Relaxed structures from a DFT study of interstitial P in ZnO (P63mc)

They can include metastable forms and reference structures, such as a clean host or a free molecule. Learned potentials proposed many of the starting structures, and made any amorphous part.

A periodic cell (O36PZn36, atomic moments summing to 0.6 μB), relaxed in r2SCAN:
73
Lattice="9.7064 0 0 4.8532 8.406 0 0 0 10.4233" pbc="T T T"
Zn 3.203 1.933 0.05
Zn 6.425 1.91 0.034
Zn 9.669 1.883 0.03
Zn 7.979 4.664 0.036
Zn 6.377 7.482 0.034
Zn 9.652 7.487 0.049
O 5.217 5.47 1.198
O 6.508 1.701 1.993
O 3.155 1.847 2.02
O 9.659 1.858 2.009
O 8.071 4.647 2.009
O 11.137 4.696 1.953
O 12.891 7.42 1.963
O 9.649 7.482 2.012
O 6.502 7.584 2.017
P 4.848 4.328 2.227
Zn 8.104 0.842 2.619
Zn 4.798 0.948 2.613
Zn 9.629 3.702 2.649
Zn 8.042 6.519 2.595
Zn 11.254 6.543 2.6
Zn 1.568 0.979 2.671
Zn 2.845 3.674 2.741
Zn 4.859 6.804 2.7
Zn 6.777 3.456 2.862
O 1.574 0.944 4.63
O 4.818 0.917 4.597
O 8.091 0.895 4.587
O 9.681 3.708 4.613
O 4.845 6.546 4.637
O 8.078 6.519 4.576
O 11.265 6.518 4.577
O 3.134 3.684 4.719
O 6.557 3.633 4.831
Zn 4.848 4.608 5.122
Zn 12.874 7.438 5.196
Zn 6.502 7.485 5.204
Zn 6.458 1.733 5.289
Zn 3.211 1.813 5.277
Zn 9.669 1.856 5.278
Zn 8.126 4.705 5.294
Zn 11.255 4.686 5.277
Zn 9.669 7.467 5.25
O 12.833 7.49 7.143
O 3.198 1.832 7.237
O 6.427 1.789 7.241
O 9.667 1.854 7.243
O 4.806 4.659 7.154
O 8.081 4.692 7.248
O 11.239 4.681 7.233
O 6.492 7.5 7.155
O 9.644 7.469 7.221
Zn 4.811 6.6 7.566
Zn 3.154 3.714 7.738
Zn 6.462 3.686 7.694
Zn 11.261 6.546 7.849
Zn 1.578 0.917 7.892
Zn 4.801 0.911 7.902
Zn 8.059 0.905 7.889
Zn 9.654 3.714 7.894
Zn 8.039 6.542 7.9
O 4.798 6.756 9.503
O 6.436 3.715 9.679
O 3.171 3.767 9.733
O 1.592 0.972 9.85
O 8.045 0.961 9.843
O 9.636 3.751 9.85
Zn 4.812 4.809 9.818
O 11.272 6.563 9.816
O 4.8 0.954 9.864
O 8.022 6.548 9.864
Zn 11.274 4.687 10.41
Zn 12.921 7.474 10.404

A periodic cell (O36PZn36, charge +2, atomic moments summing to 0.8 μB), relaxed in r2SCAN:
73
Lattice="9.7064 0 0 4.8532 8.406 0 0 0 10.4233" pbc="T T T"
Zn 12.967 7.418 0.012
O 6.261 7.761 1.61
O 3.188 1.446 1.782
O 9.869 7.377 1.943
O 6.438 1.91 1.969
O 9.547 2.021 1.985
O 11.359 4.577 1.983
O 4.847 4.653 1.962
O 7.968 4.843 1.981
O 12.975 7.457 1.99
P 2.329 0.283 2.48
Zn 8.024 0.914 2.547
Zn 9.587 3.929 2.452
Zn 5.037 0.8 2.622
Zn 3.27 3.741 2.599
Zn 6.464 3.748 2.627
Zn 11.446 6.441 2.626
Zn 4.863 6.522 2.563
Zn 8.318 6.556 2.771
Zn 10.588 1.756 3.547
O 8.069 0.894 4.548
O 3.248 3.614 4.532
O 9.745 3.55 4.499
O 4.924 6.516 4.52
O 4.823 0.857 4.563
O 6.486 3.681 4.584
O 11.366 6.433 4.589
O 8.129 6.465 4.697
O 1.451 1.018 5.225
Zn 6.424 1.817 5.212
Zn 4.861 4.636 5.183
Zn 8.115 4.576 5.223
Zn 11.33 4.564 5.227
Zn 12.983 7.421 5.19
Zn 3.29 1.812 5.34
Zn 6.496 7.433 5.296
Zn 9.789 7.409 5.269
Zn 9.314 1.899 5.645
O 4.86 4.617 7.139
O 6.497 1.819 7.17
O 8.119 4.606 7.177
O 11.329 4.588 7.186
O 9.765 7.415 7.209
O 12.955 7.447 7.153
O 3.309 1.833 7.285
O 6.481 7.399 7.265
O 9.582 1.888 7.49
Zn 1.589 0.934 7.676
Zn 4.916 0.861 7.831
Zn 3.264 3.713 7.831
Zn 6.481 3.69 7.785
Zn 4.827 6.469 7.774
Zn 8.139 6.477 7.765
Zn 11.376 6.462 7.804
Zn 7.997 0.823 7.972
Zn 9.711 3.777 7.972
O 1.592 0.979 9.671
O 8.132 6.551 9.75
O 4.929 0.878 9.799
O 3.271 3.691 9.818
O 6.492 3.727 9.764
O 4.835 6.478 9.75
O 11.379 6.48 9.773
O 8.095 0.891 9.914
O 9.695 3.769 9.928
Zn 6.464 7.488 10.027
Zn 3.264 1.786 10.161
Zn 6.493 1.883 10.413
Zn 9.737 1.854 10.42
Zn 4.886 4.639 10.396
Zn 11.376 4.638 10.413
Zn 8.048 4.719 10.408
Zn 9.772 7.415 10.385

A periodic cell (O36PZn36, charge +5), relaxed in HSE06:
73
Lattice="9.7064 0 0 4.8532 8.406 0 0 0 10.4233" pbc="T T T"
Zn 8.093 4.728 0.004
Zn 4.601 1.161 1.542
O 9.769 1.966 1.91
O 12.961 7.5 1.945
O 6.411 1.819 2.017
O 8.06 4.741 1.997
O 6.505 7.561 1.98
O 9.774 7.648 2.042
O 4.511 4.494 2.117
O 11.658 4.535 2.095
O 3.164 2.324 2.171
Zn 8.238 0.979 2.449
Zn 11.399 6.505 2.487
Zn 6.545 3.681 2.647
Zn 9.59 3.738 2.628
P 3.224 3.799 2.647
Zn 8.117 6.625 2.641
Zn 4.881 6.696 2.616
Zn 1.554 0.978 2.651
Zn 5.989 0.384 3.498
O 3.197 3.843 4.203
O 7.909 0.978 4.458
O 9.677 3.81 4.544
O 4.811 6.615 4.536
O 11.252 6.728 4.466
O 1.571 1.023 4.587
O 6.45 3.803 4.568
O 8.063 6.608 4.593
O 4.893 0.989 4.917
Zn 9.614 1.934 5.169
Zn 4.951 4.824 5.217
Zn 8.062 4.756 5.233
Zn 11.177 4.86 5.162
Zn 6.44 7.529 5.204
Zn 12.938 7.539 5.243
Zn 3.192 1.815 5.257
Zn 9.584 7.444 5.425
Zn 6.507 2.082 5.456
O 9.637 1.932 7.115
O 4.851 4.723 7.134
O 11.291 4.749 7.083
O 8.058 4.724 7.189
O 6.442 7.486 7.155
O 12.926 7.51 7.186
O 3.195 1.925 7.253
O 6.473 1.953 7.375
O 9.688 7.491 7.355
Zn 1.49 0.931 7.689
Zn 4.86 0.97 7.726
Zn 3.209 3.866 7.664
Zn 8.106 0.953 7.836
Zn 9.672 3.788 7.765
Zn 4.839 6.584 7.824
Zn 11.345 6.571 7.848
Zn 6.46 3.854 7.886
Zn 8.016 6.562 7.863
O 1.556 0.928 9.697
Zn 3.121 1.94 9.733
O 3.233 3.816 9.681
O 8.122 0.952 9.814
O 9.697 3.795 9.774
O 4.868 6.543 9.818
O 8.075 6.58 9.837
O 6.448 3.804 9.886
O 11.354 6.54 9.86
O 4.807 1.001 9.987
Zn 6.577 1.941 10.287
Zn 9.73 1.93 10.342
Zn 4.813 4.7 10.331
Zn 11.324 4.661 10.253
Zn 9.716 7.417 10.309
Zn 6.465 7.511 10.409
Zn 12.982 7.501 10.375

A periodic cell (O36PZn36, charge +4, net moment 1 μB), relaxed in HSE06:
73
Lattice="9.7064 0 0 4.8532 8.406 0 0 0 10.4233" pbc="T T T"
Zn 8.091 4.729 0.008
Zn 4.598 1.154 1.537
O 9.772 1.968 1.913
O 12.966 7.497 1.942
O 6.411 1.826 2.008
O 8.06 4.742 1.996
O 6.507 7.56 1.98
O 9.769 7.641 2.033
O 4.509 4.493 2.116
O 11.659 4.535 2.092
O 3.161 2.327 2.169
Zn 8.236 0.98 2.452
Zn 11.396 6.509 2.489
Zn 1.56 0.977 2.649
Zn 6.543 3.685 2.643
Zn 9.6 3.748 2.623
P 3.222 3.799 2.647
Zn 8.121 6.624 2.639
Zn 4.885 6.69 2.614
Zn 5.984 0.387 3.494
O 3.199 3.842 4.202
O 7.914 0.98 4.463
O 9.678 3.808 4.544
O 4.809 6.612 4.537
O 11.252 6.723 4.473
O 1.572 1.023 4.588
O 6.447 3.803 4.568
O 8.06 6.607 4.594
O 4.892 0.991 4.92
Zn 9.612 1.931 5.166
Zn 4.944 4.819 5.216
Zn 8.062 4.752 5.227
Zn 11.176 4.858 5.164
Zn 6.438 7.529 5.201
Zn 12.935 7.539 5.24
Zn 3.192 1.82 5.26
Zn 9.585 7.444 5.421
Zn 6.509 2.079 5.455
O 9.64 1.933 7.116
O 4.851 4.723 7.136
O 11.292 4.747 7.086
O 8.06 4.723 7.185
O 6.443 7.487 7.154
O 12.929 7.511 7.187
O 3.197 1.926 7.256
O 6.475 1.953 7.375
O 9.688 7.491 7.352
Zn 1.493 0.933 7.691
Zn 4.862 0.969 7.741
Zn 3.209 3.865 7.672
Zn 8.108 0.954 7.835
Zn 9.674 3.788 7.767
Zn 4.839 6.585 7.824
Zn 11.346 6.572 7.845
Zn 6.461 3.853 7.884
Zn 8.018 6.562 7.857
O 1.552 0.928 9.698
Zn 3.12 1.94 9.744
O 3.23 3.818 9.687
O 8.123 0.953 9.811
O 9.696 3.795 9.773
O 4.867 6.542 9.816
O 8.071 6.578 9.828
O 6.448 3.806 9.879
O 11.354 6.541 9.851
O 4.81 1 9.971
Zn 6.578 1.942 10.295
Zn 9.727 1.931 10.348
Zn 4.815 4.7 10.338
Zn 11.319 4.666 10.265
Zn 9.713 7.412 10.319
Zn 6.466 7.511 10.413
Zn 12.98 7.501 10.378

A periodic cell (O36PZn36, charge +3), relaxed in HSE06:
73
Lattice="9.7064 0 0 4.8532 8.406 0 0 0 10.4233" pbc="T T T"
Zn 3.29 1.906 0.053
Zn 8.166 4.726 0.131
P 5.444 3.134 1.18
O 9.762 7.554 1.949
O 9.658 1.901 1.966
O 11.407 4.7 1.95
O 6.465 7.439 1.964
O 12.965 7.506 1.965
O 3.136 1.826 2.071
O 6.398 2.252 2.128
O 5.126 4.409 2.107
O 8.205 4.755 2.093
Zn 1.512 0.892 2.599
Zn 8.108 0.955 2.592
Zn 9.815 3.749 2.598
Zn 4.865 6.593 2.595
Zn 11.335 6.559 2.575
Zn 8.143 6.65 2.596
Zn 4.727 0.901 2.7
Zn 3.139 3.672 2.691
Zn 6.888 4.007 3.204
O 11.324 6.55 4.533
O 1.559 0.915 4.559
O 4.852 0.953 4.632
O 8.051 0.975 4.555
O 3.241 3.75 4.624
O 9.716 3.749 4.567
O 4.858 6.506 4.55
O 8.091 6.562 4.566
O 6.505 3.774 5.039
Zn 12.933 7.483 5.119
Zn 3.161 1.845 5.154
Zn 9.704 1.894 5.196
Zn 11.316 4.711 5.197
Zn 6.479 7.481 5.199
Zn 9.726 7.463 5.194
Zn 6.46 1.781 5.296
Zn 4.754 4.729 5.302
Zn 8.323 4.82 5.36
O 3.19 1.857 7.103
O 9.701 7.422 7.148
O 12.925 7.474 7.091
O 9.74 1.907 7.166
O 11.273 4.703 7.152
O 6.511 7.501 7.167
Zn 6.505 3.772 7.269
O 8.136 4.71 7.29
O 6.467 1.849 7.398
O 4.822 4.697 7.397
Zn 4.703 0.849 7.695
Zn 8.225 0.879 7.724
Zn 3.085 3.667 7.709
Zn 4.864 6.698 7.725
Zn 1.619 0.948 7.848
Zn 11.329 6.55 7.805
Zn 9.729 3.735 7.886
Zn 8.089 6.576 7.889
Zn 6.478 1.729 9.594
Zn 4.728 4.773 9.626
O 4.793 0.878 9.667
O 8.168 0.931 9.726
O 3.157 3.729 9.683
O 4.878 6.633 9.727
O 1.664 0.974 9.816
O 9.681 3.761 9.846
O 8.086 6.519 9.847
O 11.351 6.563 9.777
Zn 9.748 1.889 10.418
O 6.371 3.683 10.373
Zn 11.324 4.702 10.396
Zn 6.501 7.518 10.417
Zn 9.726 7.473 10.393
Zn 12.948 7.493 10.408

A periodic cell (O36PZn36, charge +2, net moment 1 μB), relaxed in HSE06:
73
Lattice="9.7064 0 0 4.8532 8.406 0 0 0 10.4233" pbc="T T T"
P 9.83 0.86 1.615
O 3.484 1.915 1.924
O 6.557 1.866 1.941
O 4.92 4.711 1.948
O 12.799 7.342 1.919
O 5.999 8.043 1.873
O 8.114 4.623 1.952
O 11.342 4.671 1.95
O 9.635 7.467 1.955
O 10.494 2.09 2.269
Zn 3.276 3.781 2.548
Zn 5.001 0.91 2.573
Zn 6.472 3.715 2.597
Zn 4.696 6.486 2.618
Zn 11.23 6.472 2.61
Zn 9.747 3.855 2.689
Zn 8.296 6.36 2.692
Zn 7.82 0.706 2.774
Zn 2.313 1.018 3.07
O 4.842 0.915 4.542
O 3.234 3.738 4.531
O 4.831 6.538 4.543
O 6.453 3.733 4.555
O 9.675 3.725 4.626
O 8.042 6.53 4.559
O 11.261 6.516 4.567
O 8.067 0.894 4.662
O 1.708 0.908 4.826
Zn 6.437 1.89 5.208
Zn 9.711 1.854 5.221
Zn 8.048 4.646 5.24
Zn 11.331 4.649 5.208
Zn 4.845 4.667 5.204
Zn 12.894 7.391 5.219
Zn 9.676 7.477 5.238
Zn 3.371 1.966 5.333
Zn 6.426 7.398 5.271
O 6.418 1.868 7.148
O 9.683 1.831 7.221
O 3.293 1.893 7.238
O 11.322 4.636 7.164
O 4.836 4.656 7.165
O 8.054 4.659 7.189
O 6.448 7.406 7.221
O 12.896 7.389 7.158
O 9.662 7.453 7.188
Zn 1.677 0.904 7.65
Zn 8.001 0.863 7.656
Zn 9.69 3.751 7.737
Zn 6.437 3.715 7.812
Zn 4.803 6.502 7.816
Zn 8.076 6.502 7.845
Zn 11.27 6.491 7.803
Zn 4.868 0.899 7.86
Zn 3.229 3.756 7.855
O 7.98 0.847 9.624
O 1.698 0.93 9.647
O 9.684 3.693 9.737
O 4.865 0.9 9.815
Zn 9.658 1.782 9.805
O 3.234 3.741 9.818
O 6.455 3.714 9.783
O 4.814 6.543 9.799
O 8.047 6.5 9.846
O 11.251 6.472 9.765
Zn 6.446 7.486 10.187
Zn 12.845 7.427 10.346
Zn 6.481 1.849 10.37
Zn 3.258 1.867 10.374
Zn 8.082 4.61 10.375
Zn 11.293 4.617 10.401
Zn 4.857 4.667 10.391
Zn 9.683 7.449 10.381

A periodic cell (O36PZn36, charge +1), relaxed in HSE06:
73
Lattice="9.7064 0 0 4.8532 8.406 0 0 0 10.4233" pbc="T T T"
P 9.818 0.965 1.676
O 3.567 1.93 1.923
O 11.353 4.711 1.943
O 12.778 7.351 1.904
O 6.023 8.064 1.867
O 6.591 1.861 1.957
O 8.124 4.603 1.953
O 4.927 4.744 1.964
O 9.615 7.464 1.958
O 10.667 2.178 2.246
Zn 3.272 3.786 2.53
Zn 5.054 0.896 2.575
Zn 6.465 3.708 2.591
Zn 11.234 6.5 2.611
Zn 4.711 6.56 2.584
Zn 9.775 3.833 2.672
Zn 8.279 6.346 2.683
Zn 7.947 0.76 2.815
Zn 2.349 0.992 3.021
O 4.819 0.899 4.542
O 3.218 3.744 4.525
O 4.809 6.54 4.532
O 6.434 3.732 4.559
O 9.656 3.716 4.616
O 8.031 6.509 4.554
O 11.231 6.505 4.576
O 8.008 0.88 4.743
O 1.709 0.895 4.792
Zn 9.698 1.826 5.168
Zn 6.396 1.891 5.223
Zn 8.036 4.628 5.247
Zn 11.307 4.635 5.207
Zn 4.828 4.677 5.195
Zn 6.411 7.395 5.244
Zn 12.871 7.374 5.226
Zn 9.651 7.468 5.248
Zn 3.345 1.965 5.312
O 9.685 1.818 7.161
O 3.293 1.898 7.216
O 6.395 1.875 7.16
O 8.049 4.645 7.199
O 11.304 4.623 7.165
O 4.828 4.66 7.163
O 6.437 7.393 7.191
O 9.643 7.445 7.2
O 12.885 7.37 7.165
Zn 1.665 0.902 7.627
Zn 8.005 0.869 7.623
Zn 9.68 3.701 7.746
Zn 6.422 3.713 7.826
Zn 4.801 6.508 7.829
Zn 11.258 6.482 7.808
Zn 4.852 0.897 7.868
Zn 3.221 3.752 7.854
Zn 8.049 6.495 7.856
O 7.953 0.84 9.569
O 1.77 0.921 9.574
O 9.685 3.663 9.728
O 4.875 0.892 9.818
O 3.241 3.748 9.816
O 6.45 3.712 9.798
O 11.242 6.466 9.764
O 4.82 6.553 9.803
O 8.028 6.495 9.851
Zn 9.68 1.719 9.95
Zn 6.437 7.532 10.257
Zn 6.5 1.833 10.386
Zn 3.264 1.866 10.388
Zn 8.092 4.598 10.373
Zn 11.283 4.606 10.401
Zn 4.859 4.683 10.409
Zn 9.671 7.44 10.383
Zn 12.842 7.45 10.35

A periodic cell (O36PZn36, net moment 1 μB), relaxed in HSE06:
73
Lattice="9.7064 0 0 4.8532 8.406 0 0 0 10.4233" pbc="T T T"
Zn 3.208 1.877 0
Zn 9.769 1.891 0.007
Zn 4.739 4.698 0.026
Zn 8.146 4.705 0.008
Zn 9.705 7.437 0
Zn 12.913 7.353 0.029
O 6.49 1.869 1.878
O 11.315 4.656 1.941
O 3.216 1.872 1.954
O 9.764 1.89 1.955
O 4.784 4.685 1.973
O 8.145 4.696 1.955
O 6.447 7.448 1.957
O 9.708 7.441 1.954
O 12.929 7.391 1.976
Zn 8.132 0.895 2.384
Zn 6.467 3.78 2.382
Zn 4.856 0.927 2.463
Zn 1.63 0.905 2.595
Zn 3.204 3.722 2.618
Zn 9.715 3.731 2.618
Zn 8.079 6.549 2.599
Zn 11.303 6.504 2.617
Zn 4.846 6.524 2.651
O 4.857 0.93 4.433
O 8.205 0.887 4.356
O 6.497 3.849 4.351
O 1.648 0.909 4.554
O 3.237 3.724 4.587
O 9.713 3.731 4.586
O 4.84 6.52 4.614
O 11.32 6.534 4.587
O 8.092 6.565 4.558
Zn 6.6 1.931 4.69
Zn 9.728 1.841 5.145
Zn 8.082 4.688 5.145
Zn 3.274 1.84 5.166
Zn 4.893 4.621 5.166
Zn 11.332 4.666 5.214
Zn 6.465 7.46 5.186
Zn 9.71 7.512 5.169
Zn 12.928 7.513 5.163
P 6.186 1.736 6.872
O 3.088 1.837 7.137
O 9.736 1.829 7.118
O 8.074 4.708 7.119
O 9.616 7.362 7.142
O 4.827 4.644 7.164
O 11.297 4.65 7.181
O 6.408 7.429 7.168
O 12.904 7.461 7.161
Zn 9.646 3.695 7.741
Zn 1.571 0.878 7.798
Zn 3.2 3.685 7.771
Zn 4.786 6.498 7.764
Zn 8.026 6.521 7.796
Zn 11.267 6.523 7.773
Zn 4.519 0.741 7.933
Zn 8.421 0.736 8.026
O 7.151 2.251 8.043
Zn 6.47 4.123 8.03
O 9.683 3.717 9.73
O 4.833 6.522 9.737
O 1.626 0.903 9.768
O 3.2 3.717 9.751
O 11.296 6.508 9.753
O 8.071 6.552 9.767
O 4.821 0.91 9.851
O 8.189 0.823 9.967
O 6.43 3.872 9.966
Zn 6.516 1.889 10.25
Zn 11.291 4.645 10.386
Zn 6.436 7.446 10.409

A periodic cell (O36PZn36, charge -1), relaxed in HSE06:
73
Lattice="9.7064 0 0 4.8532 8.406 0 0 0 10.4233" pbc="T T T"
Zn 6.407 1.829 0.004
Zn 8.046 4.614 0.018
Zn 6.416 7.44 0.018
Zn 9.679 7.443 0.033
Zn 12.888 7.42 0.006
Zn 3.009 1.785 0.104
Zn 11.153 4.499 0.104
Zn 4.765 4.607 0.056
O 10.761 2.46 0.879
O 6.426 1.859 1.974
O 4.799 4.625 2.025
O 8.041 4.692 2.001
O 6.49 7.384 2
O 12.923 7.417 1.976
O 9.713 7.458 2.015
O 3.337 1.775 2.092
O 11.304 4.775 2.096
P 9.939 1.974 2.201
Zn 8.026 0.888 2.49
Zn 3.143 3.665 2.594
Zn 6.444 3.715 2.6
Zn 4.836 6.508 2.599
Zn 8.109 6.524 2.597
Zn 4.917 0.888 2.677
Zn 11.331 6.588 2.678
Zn 1.887 0.704 2.931
Zn 9.656 4.038 2.929
O 4.91 0.899 4.649
O 8.122 0.939 4.56
O 3.228 3.716 4.593
O 6.439 3.718 4.587
O 4.834 6.5 4.587
O 8.113 6.535 4.58
O 11.335 6.58 4.651
O 1.733 0.836 4.915
O 9.693 3.858 4.913
Zn 9.766 1.884 5.132
Zn 6.521 1.859 5.227
Zn 4.825 4.641 5.239
Zn 12.971 7.499 5.226
Zn 3.344 1.896 5.274
Zn 7.975 4.707 5.266
Zn 11.415 4.726 5.274
Zn 6.46 7.329 5.266
Zn 9.701 7.454 5.3
O 6.423 1.845 7.204
O 9.667 1.829 7.176
O 3.269 1.874 7.224
O 4.796 4.624 7.213
O 7.955 4.685 7.204
O 11.359 4.674 7.224
O 6.431 7.324 7.202
O 12.909 7.423 7.203
O 9.671 7.437 7.268
Zn 1.644 0.84 7.586
Zn 9.653 3.78 7.589
Zn 8.031 0.888 7.752
Zn 4.819 0.906 7.909
Zn 3.196 3.698 7.93
Zn 6.407 3.704 7.871
Zn 4.804 6.479 7.872
Zn 8.055 6.503 7.927
Zn 11.296 6.5 7.909
O 1.631 0.728 9.525
O 9.551 3.827 9.528
O 8.016 0.88 9.742
Zn 9.705 1.852 9.812
O 6.397 3.702 9.838
O 4.798 6.473 9.838
O 4.767 0.911 9.865
O 3.162 3.68 9.876
O 8.055 6.502 9.876
O 11.274 6.455 9.866

A periodic cell (O36PZn36, charge +5), relaxed in DD-RSH-CAM:
73
Lattice="9.7064 0 0 4.8532 8.406 0 0 0 10.4233" pbc="T T T"
Zn 8.09 4.726 0.005
Zn 4.61 1.161 1.547
O 9.769 1.963 1.917
O 12.956 7.504 1.949
O 6.407 1.812 2.028
O 8.063 4.733 2.002
O 6.502 7.567 1.986
O 9.779 7.654 2.048
O 4.499 4.486 2.123
O 11.673 4.529 2.105
O 3.172 2.335 2.178
Zn 8.233 0.984 2.441
Zn 11.401 6.503 2.482
Zn 9.597 3.734 2.629
P 3.226 3.796 2.644
Zn 8.112 6.625 2.641
Zn 4.875 6.701 2.618
Zn 1.559 0.987 2.656
Zn 6.542 3.677 2.655
Zn 6.001 0.37 3.505
O 3.201 3.842 4.184
O 7.901 0.976 4.451
O 9.677 3.808 4.545
O 4.812 6.617 4.537
O 11.253 6.731 4.46
O 1.577 1.021 4.593
O 6.452 3.801 4.575
O 8.063 6.606 4.595
O 4.899 0.979 4.92
Zn 9.618 1.931 5.171
Zn 4.952 4.825 5.211
Zn 8.063 4.755 5.231
Zn 11.177 4.856 5.156
Zn 6.442 7.527 5.205
Zn 12.937 7.539 5.242
Zn 3.2 1.81 5.264
Zn 9.586 7.443 5.421
Zn 6.502 2.075 5.454
O 9.635 1.93 7.117
O 4.85 4.726 7.13
O 11.293 4.75 7.078
O 8.058 4.725 7.189
O 6.443 7.486 7.157
O 12.923 7.514 7.189
O 3.198 1.922 7.266
O 6.474 1.953 7.374
O 9.685 7.49 7.351
Zn 1.488 0.929 7.69
Zn 4.867 0.966 7.724
Zn 3.21 3.868 7.661
Zn 8.104 0.958 7.841
Zn 9.671 3.788 7.762
Zn 4.838 6.587 7.817
Zn 11.341 6.573 7.843
Zn 6.461 3.852 7.878
Zn 8.018 6.562 7.864
O 1.555 0.932 9.694
Zn 3.122 1.943 9.714
O 3.23 3.819 9.667
O 8.117 0.958 9.82
O 9.7 3.795 9.775
O 4.862 6.545 9.817
O 8.072 6.579 9.84
O 6.446 3.805 9.879
O 11.35 6.541 9.857
O 4.8 1.006 9.999
Zn 11.327 4.663 10.245
Zn 6.569 1.944 10.289
Zn 9.73 1.929 10.346
Zn 4.809 4.7 10.318
Zn 9.711 7.421 10.309
Zn 6.462 7.514 10.409
Zn 12.977 7.503 10.378

A periodic cell (O36PZn36, charge +4, net moment 1 μB), relaxed in DD-RSH-CAM:
73
Lattice="9.7064 0 0 4.8532 8.406 0 0 0 10.4233" pbc="T T T"
Zn 8.089 4.727 0.008
Zn 4.607 1.154 1.542
O 9.772 1.965 1.918
O 12.96 7.501 1.947
O 6.407 1.817 2.02
O 8.062 4.734 2
O 6.504 7.566 1.985
O 9.774 7.65 2.041
O 4.497 4.485 2.121
O 11.673 4.528 2.1
O 3.169 2.338 2.176
Zn 8.233 0.984 2.444
Zn 11.397 6.505 2.484
Zn 9.606 3.744 2.625
P 3.223 3.796 2.644
Zn 8.116 6.624 2.639
Zn 4.878 6.694 2.616
Zn 1.565 0.986 2.654
Zn 6.539 3.681 2.651
Zn 5.995 0.375 3.501
O 3.204 3.841 4.184
O 7.904 0.978 4.456
O 9.678 3.805 4.546
O 4.811 6.615 4.539
O 11.253 6.729 4.466
O 1.578 1.022 4.595
O 6.448 3.801 4.575
O 8.061 6.605 4.597
O 4.899 0.981 4.924
Zn 9.616 1.929 5.168
Zn 4.945 4.821 5.21
Zn 8.063 4.752 5.226
Zn 11.177 4.856 5.157
Zn 6.44 7.527 5.202
Zn 12.934 7.539 5.24
Zn 3.2 1.814 5.267
Zn 9.587 7.443 5.419
Zn 6.504 2.073 5.454
O 9.638 1.931 7.117
O 4.849 4.726 7.131
O 11.294 4.749 7.081
O 8.06 4.724 7.185
O 6.443 7.487 7.155
O 12.925 7.515 7.189
O 3.199 1.923 7.269
O 9.685 7.49 7.349
O 6.476 1.953 7.374
Zn 1.491 0.931 7.69
Zn 4.867 0.966 7.741
Zn 3.21 3.867 7.667
Zn 8.106 0.959 7.84
Zn 9.672 3.788 7.763
Zn 4.838 6.588 7.818
Zn 11.341 6.574 7.841
Zn 6.462 3.852 7.877
Zn 8.02 6.561 7.86
O 1.552 0.932 9.694
Zn 3.121 1.943 9.725
O 3.227 3.821 9.672
O 8.119 0.958 9.816
O 9.698 3.795 9.773
O 4.862 6.545 9.814
O 11.35 6.542 9.849
O 8.069 6.578 9.832
O 6.447 3.807 9.873
O 4.803 1.004 9.985
Zn 6.57 1.945 10.297
Zn 4.811 4.7 10.326
Zn 11.323 4.667 10.257
Zn 9.71 7.416 10.321
Zn 9.728 1.93 10.351
Zn 6.463 7.513 10.412
Zn 12.976 7.503 10.38

A periodic cell (O36PZn36, charge +3), relaxed in DD-RSH-CAM:
73
Lattice="9.7064 0 0 4.8532 8.406 0 0 0 10.4233" pbc="T T T"
Zn 3.293 1.906 0.052
Zn 8.166 4.725 0.139
P 5.449 3.139 1.182
O 9.661 1.902 1.968
O 11.405 4.699 1.955
O 6.463 7.44 1.968
O 12.966 7.507 1.967
O 9.759 7.551 1.955
O 3.135 1.827 2.079
O 6.386 2.27 2.128
O 5.135 4.389 2.11
O 8.204 4.754 2.1
Zn 1.518 0.895 2.597
Zn 8.114 0.957 2.59
Zn 9.811 3.751 2.598
Zn 4.866 6.599 2.597
Zn 8.141 6.646 2.595
Zn 11.337 6.559 2.574
Zn 4.722 0.899 2.697
Zn 3.135 3.668 2.691
Zn 6.878 4.001 3.199
O 11.324 6.552 4.535
O 1.563 0.917 4.558
O 4.855 0.954 4.63
O 8.053 0.977 4.552
O 3.242 3.75 4.626
O 9.719 3.749 4.569
O 4.86 6.509 4.553
O 8.093 6.563 4.567
O 6.509 3.775 5.046
Zn 12.932 7.484 5.123
Zn 3.165 1.845 5.159
Zn 9.709 1.893 5.199
Zn 11.318 4.71 5.197
Zn 6.482 7.485 5.202
Zn 9.726 7.465 5.195
Zn 6.462 1.778 5.294
Zn 4.754 4.731 5.3
Zn 8.321 4.819 5.356
O 3.19 1.858 7.105
O 9.698 7.424 7.149
O 12.926 7.474 7.093
O 9.739 1.91 7.169
Zn 6.509 3.773 7.242
O 11.274 4.702 7.152
O 6.511 7.498 7.172
O 8.139 4.711 7.284
O 6.469 1.852 7.402
O 4.826 4.698 7.401
Zn 4.706 0.851 7.694
Zn 8.224 0.88 7.721
Zn 3.087 3.67 7.709
Zn 4.863 6.697 7.726
Zn 1.619 0.949 7.842
Zn 11.326 6.55 7.801
Zn 9.729 3.739 7.887
Zn 8.091 6.573 7.887
Zn 6.475 1.734 9.582
Zn 4.733 4.765 9.613
O 4.793 0.875 9.66
O 8.163 0.929 9.717
O 3.156 3.731 9.678
O 4.875 6.628 9.724
O 1.663 0.974 9.814
O 9.68 3.76 9.85
O 8.083 6.519 9.85
O 11.348 6.563 9.777
Zn 9.743 1.885 10.417
O 6.361 3.675 10.393
Zn 11.325 4.7 10.397
Zn 6.496 7.518 10.418
Zn 9.723 7.474 10.395
Zn 12.947 7.494 10.406
